Crystal record: CaPt2AlGe (P4/nmm)

The starting structure is a calculated one from the Open Quantum Materials Database.

Structure relaxed by r2SCAN in our DFT code. Relaxed separately: PBEsol (our DFT code), the machine-learned potential PET-OMat-S and the hybrid HSE06 (our DFT code).

Computing times, on virtual CPUs of a shared AMD EPYC server
Method | k-points | One run
r2SCAN (our DFT code) | 7×7×3 | 54 s on 1 CPU
r2SCAN (VASP) | 7×7×3 | not given
PBEsol (our DFT code) | 7×7×3 | 20 s on 1 CPU
mBEEF (VASP) | 7×7×3 | not given
r2SCAN+SOC (our DFT code) | 7×7×3 | 72 s on 1 CPU
HSE06 (our DFT code) | 7×7×3 | 61 s on 4 CPUs
HSE12 (our DFT code) | 7×7×3 | 55 s on 4 CPUs
PET-OMat-S | n/a | under 1 s on 1 CPU
One run is the wall time to compute the 10-atom cell from scratch, at fixed geometry with those k-points, plus any analysis of its bands, orbitals and charges, which differs between methods.

HSE06 tends to make a metal's bands too wide and its moments too large, so a GGA is often nearer to measurement. The density of states is a broadened average over interpolated bands, and can be 20% or more from the value at the Fermi level itself. The k-mesh alone can make changes of about 3% in the density of states, so its trend here is hardly resolved.

Method | Formation energy (eV/atom) | Bulk modulus (GPa) | Density of states within 0.4 eV of E_F (states/eV per atom)
r2SCAN | −0.990 | n/a | 0.51
PBEsol | −0.919 | 118 | 0.52
PET-OMat-S | −0.924 | 105 | n/a
HSE06 | −1.010 | n/a | 0.45

At 0 K, PBEsol finds no imaginary vibration at the zone centre, though HSE06 finds it unstable against strain.

The crystal is tetragonal (P4/nmm). Its primitive cell in POSCAR format:
CaPt2AlGe
1.0
4.1762 0 0
0 4.1762 0
0 0 10.6533
Al Ca Ge Pt
2 2 2 4
Direct
0 0 0.5
0.5 0.5 0.5
0.5 0 0.2455
0 0.5 0.7545
0.5 0 0.8672
0 0.5 0.1328
0 0 0
0.5 0.5 0
0.5 0 0.6343
0 0.5 0.3657